Trigonal TiMoCSi from first principles

TiMoCSi was derived from ZrMoCSi (R3m; itself made from TaC by substitution) by replacing Zr by Ti.

Method
VASP relaxed the cell in r2SCAN, with PBE PAW potentials (C, Si, Ti_sv, Mo_sv), a 520 eV cutoff, Gaussian smearing of 0.1 eV. A copy was also relaxed with LDA (VASP) and the machine-learned potential PET-OMat-S.

Computing times, on virtual CPUs of a shared server
Method | k-points | One run
r2SCAN (VASP) | 13×13×13 | 4.2 min on 1 CPU
LDA (VASP) | 13×13×13 | 2.6 min on 1 CPU
PET-OMat-S | n/a | under 1 s on 1 CPU
One run is the wall time to compute the 4-atom cell from scratch, at fixed geometry with those k-points, plus any analysis of its bands, orbitals and charges, which differs between methods.

A machine-learned potential finds that this structure, once disturbed, distorts and gains at least 18 meV per atom. The density of states is a broadened average over interpolated bands, and can be 20% or more from the value at the Fermi level itself. The formation energy's elemental references include diamond-cubic C. The Fermi velocity is from interpolated bands, which at times puts it 10 to 20% too low.

Structure
The crystal is trigonal (R3m). Its primitive cell in POSCAR format:
TiMoCSi
1.0
-3.0737 0 0
1.5369 -2.6619 0
1.5369 0.8873 6.3808
C Si Ti Mo
1 1 1 1
Direct
0.4999 0.25 0.7499
0.5045 0.7523 0.2568
0.9503 0.9751 0.9254
0.0453 0.5226 0.5679

Properties
Formation energy (eV/atom): r2SCAN gives −0.438, LDA gives −0.495, PET-OMat-S gives −0.442
Volume per atom (Å³): r2SCAN gives 13.05, LDA gives 12.57, PET-OMat-S gives 13.05
Density of states at E_F (states/eV per atom): r2SCAN gives 0.71, LDA gives 0.75
Mean Fermi velocity (10⁵ m/s): r2SCAN gives 3.6, LDA gives 3.6

It has no band gap in r2SCAN, and the states at the Fermi level are mainly Mo d and Ti d.

Stability
At 0 K, PET-OMat-S finds almost no stiffness against one strain.